Relaxed structures: MoB

Superlattices of MoB and ReB were built with (110) interfaces. Each has n planes of Mo and then n of Re, and n was varied. Each stands free: its atoms and lattice relaxed, so the two kinds of layer share one in-plane lattice. The two pure crystals are given unstrained, in the same structure.

MoB (I41/amd), relaxed in r2SCAN:
{"group": "I4_1/amd", "origin": 2, "cell": {"a": 3.115, "c": 16.968}, "sites": [["B", "8e", 0, 0.25, 0.2198], ["Mo", "8e", 0, 0.25, 0.0719]]}

ReMoB2 (I-4m2), 1 + 1 superlattice, relaxed in PBEsol:
{"group": "I-4m2", "cell": {"a": 3.086, "c": 16.867}, "sites": [["B", "4e", 0, 0, 0.1575], ["B", "4f", 0, 0.5, 0.0945], ["Mo", "4f", 0, 0.5, 0.5517], ["Re", "4e", 0, 0, 0.3068]]}

ReMoB2 (P2/c), 2 + 2 superlattice, relaxed in PBEsol:
{"group": "P2/c", "cell": {"a": 4.363, "b": 4.363, "c": 8.707, "beta": 104.45}, "sites": [["B", "4g", 0.1596, 0.1237, 0.5654], ["B", "4g", 0.3448, 0.3732, 0.4382], ["Mo", "4g", 0.1934, 0.3767, 0.1432], ["Re", "4g", 0.3018, 0.1271, 0.8619]]}

ReB (I41/amd), unstable to distortion according to a learned potential, relaxed in r2SCAN:
{"group": "I4_1/amd", "origin": 2, "cell": {"a": 2.954, "c": 18.466}, "sites": [["B", "8e", 0, 0.25, 0.2217], ["Re", "8e", 0, 0.25, 0.07]]}

ReB (I41/amd), unstable to distortion according to a learned potential, relaxed in PBEsol:
{"group": "I4_1/amd", "origin": 2, "cell": {"a": 2.933, "c": 18.58}, "sites": [["B", "8e", 0, 0.25, 0.2222], ["Re", "8e", 0, 0.25, 0.0709]]}
